Monoclinic HfTi2Nb3N6 from first principles

The starting structure is that of NbN (Fm-3m), with 1/3 of the Nb replaced by Ti and 1/6 of the Nb replaced by Hf in one ordered arrangement.

How was it computed?
The geometry is from PBEsol (420 eV cutoff) under symmetry constraints. Values from the machine-learned potential SevenNet-0 follow a separate relaxation.

Computing times, on virtual CPUs of a shared Intel Xeon (Granite Rapids) server
Method | k-points | One run
PBEsol | 10×5×10 | 3.4 min on 1 CPU
r2SCAN | 10×5×10 | 5.2 min on 1 CPU
SevenNet-0 | n/a | under 1 s on 1 CPU
One run is the wall time to compute the 12-atom cell from scratch, at fixed geometry with those k-points, plus any analysis of its bands, orbitals and charges, which differs between methods.

A machine-learned potential finds that this structure, once disturbed, distorts and gains at least 5 meV per atom. The density of states is a broadened average over interpolated bands, and can be 20% or more from the value at the Fermi level itself. The k-mesh alone can make changes of about 3% in the density of states, so its trend here is hardly resolved.

Where are the atoms?
The crystal is monoclinic (C2/m). Its primitive cell in extended XYZ format, in Å:
12
Lattice="0 3.0637 0 6.1782 0 0.0002 -1.5415 -1.5319 -6.5219" pbc="T T T"
N 1.46 0 -4.366
N 4.639 0 -0.038
N 3.176 1.532 -2.156
N -0.044 1.532 -2.209
N 4.68 0 -4.313
N -0.002 1.532 -6.483
Ti 4.652 0 -2.226
Ti -0.015 1.532 -4.296
Nb 3.089 1.532 0
Nb 3.069 1.532 -4.298
Nb 1.567 0 -2.224
Hf 0 1.532 0

What does the calculation predict?
Property | Method and value
Formation energy (eV/atom) | PBEsol gives −1.543, SevenNet-0 gives −1.389
Volume per atom (Å³) | PBEsol gives 10.29, SevenNet-0 gives 10.74
Bulk modulus (GPa) | PBEsol gives 307, SevenNet-0 gives 268
Density of states within 0.4 eV of E_F (states/eV per atom) | PBEsol gives 0.42

It has no band gap in PBEsol, and the states at the Fermi level are mainly Nb d and Ti d.

What is known of its stability?
At 0 K, PBEsol finds no imaginary vibration at the zone centre, though SevenNet-0 finds it unstable, with imaginary vibration in a supercell of 24 atoms (down to 66i cm⁻¹).